Crystal record: SnHf2CGe2 (P3m1)

SnHf2CGe2 was modelled from SnSi2CGe2 (P3m1; itself made from SiGe by substitution) by replacing Si by Hf.

We optimised the atoms and lattice with plane-wave rev-vdW-DF2 in VASP, keeping the symmetry.

Computing times, on virtual CPUs of a shared server
Method | k-points | One run
rev-vdW-DF2 (VASP) | 12×12×3 | 2.8 min on 2 CPUs
r2SCAN+rVV10 (VASP) | 12×12×3 | 7.2 min on 1 CPU
One run is the wall time to compute the 6-atom cell from scratch, at fixed geometry with those k-points, plus any analysis of its bands, orbitals and charges, which differs between methods.

A machine-learned potential finds that this structure, once disturbed, distorts and gains at least 288 meV per atom. The density of states is a broadened average over interpolated bands, and can be 20% or more from the value at the Fermi level itself. The formation energy's elemental references include diamond-cubic C.

data_SnHf2CGe2
_symmetry_space_group_name_H-M 'P3m1'
_symmetry_Int_Tables_number 156
_cell_length_a 3.272
_cell_length_b 3.272
_cell_length_c 13.824
_cell_angle_alpha 90
_cell_angle_beta 90
_cell_angle_gamma 120
loop_
_atom_site_label
_atom_site_fract_x
_atom_site_fract_y
_atom_site_fract_z
C1 0.6667 0.3333 0.0753
Hf1 0 0 0.0122
Hf2 0.3333 0.6667 0.6536
Ge1 0.3333 0.6667 0.4584
Ge2 0 0 0.8131
Sn1 0.6667 0.3333 0.2373

Property | rev-vdW-DF2
Formation energy (eV/atom) | 0.179
Volume per atom (Å³) | 21.37
Density of states at E_F (states/eV per atom) | 0.51

It has no band gap in rev-vdW-DF2, and the states at the Fermi level are mainly Hf d and Ge p.

In rev-vdW-DF2 it is unstable against its elements.